Relaxed structures: FePtPd2

Hydrostatic pressure was applied to FePtPd2. The atoms and the lattice relaxed at each pressure.

FePtPd2 (Fm-3m), spin-polarized, unstable to distortion according to a learned potential, relaxed in r2SCAN (VASP):
{"group": "Fm-3m", "cell": {"a": 6.182}, "sites": [["Fe", "4a", 0, 0, 0], ["Pd", "8c", 0.25, 0.25, 0.25], ["Pt", "4b", 0, 0, 0.5]]}

FePtPd2 (Fm-3m), at 2 GPa, spin-polarized, relaxed in PBEsol (VASP):
{"group": "Fm-3m", "cell": {"a": 6.101}, "sites": [["Fe", "4a", 0, 0, 0], ["Pd", "8c", 0.25, 0.25, 0.25], ["Pt", "4b", 0, 0, 0.5]]}

FePtPd2 (Fm-3m), at 2 GPa, spin-polarized, relaxed in r2SCAN (VASP):
{"group": "Fm-3m", "cell": {"a": 6.162}, "sites": [["Fe", "4a", 0, 0, 0], ["Pd", "8c", 0.25, 0.25, 0.25], ["Pt", "4b", 0, 0, 0.5]]}

FePtPd2 (Fm-3m), at 4 GPa, spin-polarized, relaxed in PBEsol (VASP):
{"group": "Fm-3m", "cell": {"a": 6.083}, "sites": [["Fe", "4a", 0, 0, 0], ["Pd", "8c", 0.25, 0.25, 0.25], ["Pt", "4b", 0, 0, 0.5]]}

FePtPd2 (Fm-3m), at 4 GPa, spin-polarized, relaxed in r2SCAN (VASP):
{"group": "Fm-3m", "cell": {"a": 6.142}, "sites": [["Fe", "4a", 0, 0, 0], ["Pd", "8c", 0.25, 0.25, 0.25], ["Pt", "4b", 0, 0, 0.5]]}

FePtPd2 (Fm-3m), at 6 GPa, spin-polarized, relaxed in PBEsol (VASP):
{"group": "Fm-3m", "cell": {"a": 6.065}, "sites": [["Fe", "4a", 0, 0, 0], ["Pd", "8c", 0.25, 0.25, 0.25], ["Pt", "4b", 0, 0, 0.5]]}

FePtPd2 (Fm-3m), at 6 GPa, spin-polarized, relaxed in r2SCAN (VASP):
{"group": "Fm-3m", "cell": {"a": 6.123}, "sites": [["Fe", "4a", 0, 0, 0], ["Pd", "8c", 0.25, 0.25, 0.25], ["Pt", "4b", 0, 0, 0.5]]}

FePtPd2 (Fm-3m), at 8 GPa, spin-polarized, relaxed in PBEsol (VASP):
{"group": "Fm-3m", "cell": {"a": 6.048}, "sites": [["Fe", "4a", 0, 0, 0], ["Pd", "8c", 0.25, 0.25, 0.25], ["Pt", "4b", 0, 0, 0.5]]}

FePtPd2 (Fm-3m), at 8 GPa, spin-polarized, relaxed in r2SCAN (VASP):
{"group": "Fm-3m", "cell": {"a": 6.106}, "sites": [["Fe", "4a", 0, 0, 0], ["Pd", "8c", 0.25, 0.25, 0.25], ["Pt", "4b", 0, 0, 0.5]]}
